CaCuOSe (Cmcm)

CaCuOSe was modelled from CaCoOS (Cmcm; itself made from BaCoSO by substitution) by replacing Co by Cu, then replacing S by Se.

We optimised the atoms and lattice with plane-wave PBE in VASP, keeping the symmetry. For comparison we relaxed it with the machine-learned potential MACE-MPA-0.

Computing times, on virtual CPUs of a shared server
Method | k-points | One run
PBE (VASP) | 12×12×7 | 2.8 min on 6 CPUs
MACE-MPA-0 | n/a | under 1 s on 1 CPU
One run is the wall time to compute the 8-atom cell from scratch, at fixed geometry with those k-points, plus any analysis of its bands, orbitals and charges, which differs between methods.

A machine-learned potential finds that this structure, once disturbed, distorts and gains at least 77 meV per atom. The density of states is a broadened average over interpolated bands, and can be 20% or more from the value at the Fermi level itself.

{"space_group": "Cmcm (No. 63)", "abc_angstrom": [3.409, 13.613, 5.77], "angles": [90, 90, 90], "sites": [["O", "4a", 0, 0, 0], ["Se", "4c", 0, 0.7264, 0.25], ["Ca", "4c", 0, 0.4258, 0.25], ["Cu", "4c", 0, 0.1096, 0.25]]}

At 0 K, MACE-MPA-0 finds it unstable against strain.

Formation energy (eV/atom): PBE gives −1.327, MACE-MPA-0 gives −1.416
Volume per atom (Å³): PBE gives 16.73, MACE-MPA-0 gives 16.69
Density of states at E_F (states/eV per atom): PBE gives 0.41

It has no band gap in PBE, and the states at the Fermi level are mainly Se p and Cu d.